Relaxed structures: Ca3PI3

One point defect at a time was put into Ca3PI3: P vacancy; I-on-P antisite; I vacancy. The perfect cell has 28 atoms. Its lattice was held, and the atoms relaxed.

Ca3PI3 (Pm-3m), relaxed in LDA (CP2K):
{"group": "Pm-3m", "cell": {"a": 6.033}, "sites": [["Ca", "3d", 0, 0, 0.5], ["I", "3c", 0, 0.5, 0.5], ["P", "1a", 0, 0, 0]]}

A neutral P vacancy in Ca3PI3 (Pm-3m), 28-atom cell, relaxed in PBE (GPAW):
{"group": "Im-3m", "cell": {"a": 12.414}, "sites": [["Ca", "12d", 0, 0.25, 0.5], ["Ca", "12e", 0, 0, 0.2735], ["I", "24h", 0, 0.2487, 0.2487], ["P", "6b", 0, 0, 0.5]]}

A neutral P vacancy in Ca3PI3 (Pm-3m), 28-atom cell, relaxed in LDA (CP2K):
{"group": "Im-3m", "cell": {"a": 12.066}, "sites": [["Ca", "12d", 0, 0.25, 0.5], ["Ca", "12e", 0, 0, 0.2701], ["I", "24h", 0, 0.2488, 0.2488], ["P", "6b", 0, 0, 0.5]]}

A neutral I-on-P antisite in Ca3PI3 (Pm-3m), 28-atom cell, relaxed in PBE (GPAW):
{"group": "Im-3m", "cell": {"a": 12.414}, "sites": [["Ca", "12d", 0, 0.25, 0.5], ["Ca", "12e", 0, 0, 0.28], ["I", "2a", 0, 0, 0], ["I", "24h", 0, 0.248, 0.248], ["P", "6b", 0, 0, 0.5]]}

A neutral I-on-P antisite in Ca3PI3 (Pm-3m), 28-atom cell, relaxed in LDA (CP2K):
{"group": "Im-3m", "cell": {"a": 12.066}, "sites": [["Ca", "12d", 0, 0.25, 0.5], ["Ca", "12e", 0, 0, 0.2768], ["I", "2a", 0, 0, 0], ["I", "24h", 0, 0.2482, 0.2482], ["P", "6b", 0, 0, 0.5]]}

A neutral I vacancy in Ca3PI3 (Pm-3m), 28-atom cell, spin-polarized, relaxed in PBE (GPAW):
{"group": "I4/mmm", "cell": {"a": 12.414, "c": 12.414}, "sites": [["Ca", "8f", 0.25, 0.25, 0.25], ["Ca", "8i", 0, 0.24, 0], ["Ca", "8j", 0, 0.2519, 0.5], ["I", "2b", 0, 0, 0.5], ["I", "4c", 0, 0.5, 0], ["I", "16n", 0, 0.2464, 0.25], ["P", "8h", 0.2474, 0.2474, 0]]}

A neutral I vacancy in Ca3PI3 (Pm-3m), 28-atom cell, spin-polarized, relaxed in LDA (CP2K) (doubtful):
{"group": "I4/mmm", "cell": {"a": 12.066, "c": 12.066}, "sites": [["Ca", "8f", 0.25, 0.25, 0.25], ["Ca", "8i", 0, 0.2441, 0], ["Ca", "8j", 0, 0.2513, 0.5], ["I", "2b", 0, 0, 0.5], ["I", "4c", 0, 0.5, 0], ["I", "16n", 0, 0.2472, 0.2498], ["P", "8h", 0.2476, 0.2476, 0]]}
